Relaxed structures: Sc2GeSb2Te7

In Sc2GeSb2Te7, one Te atom in 21 (next to 3 Sc) was replaced by Se, Br or Bi. All runs used one cell of 36 atoms, in which the atoms and the lattice relaxed.

Sc2GeSb2Te7 (P-3m1), relaxed in r2SCAN+rVV10:
{"group": "P-3m1", "cell": {"a": 4.202, "c": 24.177}, "sites": [["Ge", "1b", 0, 0, 0.5], ["Sb", "2d", "1/3", "2/3", 0.0834], ["Sc", "2d", "1/3", "2/3", 0.3502], ["Te", "1a", 0, 0, 0], ["Te", "2c", 0, 0, 0.2887], ["Te", "2d", "1/3", "2/3", 0.5712], ["Te", "2d", "1/3", "2/3", 0.8452]]}

Sc2GeSb2Te7 (P-3m1), relaxed in rVV10:
{"group": "P-3m1", "cell": {"a": 4.275, "c": 24.247}, "sites": [["Ge", "1b", 0, 0, 0.5], ["Sb", "2d", "1/3", "2/3", 0.9148], ["Sc", "2d", "1/3", "2/3", 0.6519], ["Te", "1a", 0, 0, 0], ["Te", "2c", 0, 0, 0.2868], ["Te", "2d", "1/3", "2/3", 0.1576], ["Te", "2d", "1/3", "2/3", 0.4265]]}

Se substituting for Te (next to 3 Sc) in Sc2GeSb2Te7 (P-3m1), 1 in 21, relaxed in r2SCAN+rVV10:
{"group": "P31m", "cell": {"a": 7.262, "c": 24.119}, "sites": [["Ge", "1a", 0, 0, 0.4981], ["Ge", "2b", "1/3", "2/3", 0.4991], ["Sb", "3c", 0, 0.333, 0.0845], ["Sb", "3c", 0, 0.666, 0.9171], ["Sc", "3c", 0, 0.3228, 0.3479], ["Sc", "3c", 0, 0.6666, 0.6492], ["Se", "1a", 0, 0, 0.2982], ["Te", "1a", 0, 0, 0.0014], ["Te", "1a", 0, 0, 0.711], ["Te", "2b", "1/3", "2/3", 0.0005], ["Te", "2b", "1/3", "2/3", 0.2879], ["Te", "2b", "1/3", "2/3", 0.711], ["Te", "3c", 0, 0.3327, 0.5703], ["Te", "3c", 0, 0.3337, 0.8454], ["Te", "3c", 0, 0.6631, 0.4274], ["Te", "3c", 0, 0.6689, 0.1562]]}

Se substituting for Te (next to 3 Sc) in Sc2GeSb2Te7 (P-3m1), 1 in 21, relaxed in rVV10:
{"group": "P31m", "cell": {"a": 7.386, "c": 24.195}, "sites": [["Ge", "1a", 0, 0, 0.5022], ["Ge", "2b", "1/3", "2/3", 0.5007], ["Sb", "3c", 0, 0.3341, 0.0847], ["Sb", "3c", 0, 0.6669, 0.9135], ["Sc", "3c", 0, 0.3336, 0.3487], ["Sc", "3c", 0, 0.6782, 0.6544], ["Se", "1a", 0, 0, 0.7043], ["Te", "1a", 0, 0, 0.2871], ["Te", "1a", 0, 0, 0.9984], ["Te", "2b", "1/3", "2/3", 0.287], ["Te", "2b", "1/3", "2/3", 0.714], ["Te", "2b", "1/3", "2/3", 0.9995], ["Te", "3c", 0, 0.3305, 0.8408], ["Te", "3c", 0, 0.337, 0.5749], ["Te", "3c", 0, 0.6662, 0.1575], ["Te", "3c", 0, 0.6674, 0.4274]]}

Br substituting for Te (next to 3 Sc) in Sc2GeSb2Te7 (P-3m1), 1 in 21, spin-polarized, relaxed in r2SCAN+rVV10:
{"group": "P31m", "cell": {"a": 7.255, "c": 24.192}, "sites": [["Br", "1a", 0, 0, 0.7026], ["Ge", "1a", 0, 0, 0.4983], ["Ge", "2b", "1/3", "2/3", 0.502], ["Sb", "3c", 0, 0.3346, 0.0833], ["Sb", "3c", 0, 0.6677, 0.9163], ["Sc", "3c", 0, 0.333, 0.3506], ["Sc", "3c", 0, 0.657, 0.6489], ["Te", "1a", 0, 0, 0.2889], ["Te", "1a", 0, 0, 0.9988], ["Te", "2b", "1/3", "2/3", 0.0001], ["Te", "2b", "1/3", "2/3", 0.2891], ["Te", "2b", "1/3", "2/3", 0.7134], ["Te", "3c", 0, 0.3308, 0.8447], ["Te", "3c", 0, 0.3313, 0.5724], ["Te", "3c", 0, 0.6659, 0.1548], ["Te", "3c", 0, 0.6664, 0.4296]]}

Br substituting for Te (next to 3 Sc) in Sc2GeSb2Te7 (P-3m1), 1 in 21, spin-polarized, relaxed in rVV10:
{"group": "P31m", "cell": {"a": 7.384, "c": 24.253}, "sites": [["Br", "1a", 0, 0, 0.7048], ["Ge", "1a", 0, 0, 0.4983], ["Ge", "2b", "1/3", "2/3", 0.502], ["Sb", "3c", 0, 0.3347, 0.0851], ["Sb", "3c", 0, 0.6676, 0.9142], ["Sc", "3c", 0, 0.3331, 0.3486], ["Sc", "3c", 0, 0.6568, 0.6512], ["Te", "1a", 0, 0, 0.287], ["Te", "1a", 0, 0, 0.9984], ["Te", "2b", "1/3", "2/3", 0.0001], ["Te", "2b", "1/3", "2/3", 0.2872], ["Te", "2b", "1/3", "2/3", 0.7156], ["Te", "3c", 0, 0.33, 0.8416], ["Te", "3c", 0, 0.3321, 0.5749], ["Te", "3c", 0, 0.6658, 0.1576], ["Te", "3c", 0, 0.6668, 0.4275]]}

Bi substituting for Te (next to 3 Sc) in Sc2GeSb2Te7 (P-3m1), 1 in 21, spin-polarized, relaxed in r2SCAN+rVV10:
{"group": "P31m", "cell": {"a": 7.28, "c": 23.884}, "sites": [["Bi", "1a", 0, 0, 0.7195], ["Ge", "1a", 0, 0, 0.5024], ["Ge", "2b", "1/3", "2/3", 0.5025], ["Sb", "3c", 0, 0.3354, 0.0821], ["Sb", "3c", 0, 0.6675, 0.9124], ["Sc", "3c", 0, 0.3331, 0.3508], ["Sc", "3c", 0, 0.6633, 0.6528], ["Te", "1a", 0, 0, 0.288], ["Te", "1a", 0, 0, 0.9953], ["Te", "2b", "1/3", "2/3", 0.2884], ["Te", "2b", "1/3", "2/3", 0.7152], ["Te", "2b", "1/3", "2/3", 0.9982], ["Te", "3c", 0, 0.3277, 0.8398], ["Te", "3c", 0, 0.3301, 0.5738], ["Te", "3c", 0, 0.6651, 0.1544], ["Te", "3c", 0, 0.6659, 0.4294]]}

Bi substituting for Te (next to 3 Sc) in Sc2GeSb2Te7 (P-3m1), 1 in 21, spin-polarized, relaxed in rVV10:
{"group": "P31m", "cell": {"a": 7.412, "c": 24.033}, "sites": [["Bi", "1a", 0, 0, 0.2794], ["Ge", "1a", 0, 0, 0.4981], ["Ge", "2b", "1/3", "2/3", 0.4978], ["Sb", "3c", 0, 0.3325, 0.0887], ["Sb", "3c", 0, 0.6644, 0.9156], ["Sc", "3c", 0, 0.3378, 0.3463], ["Sc", "3c", 0, 0.6668, 0.6512], ["Te", "1a", 0, 0, 0.0042], ["Te", "1a", 0, 0, 0.7136], ["Te", "2b", "1/3", "2/3", 0.0012], ["Te", "2b", "1/3", "2/3", 0.2841], ["Te", "2b", "1/3", "2/3", 0.7133], ["Te", "3c", 0, 0.3343, 0.573], ["Te", "3c", 0, 0.3348, 0.8425], ["Te", "3c", 0, 0.6707, 0.4247], ["Te", "3c", 0, 0.6725, 0.162]]}
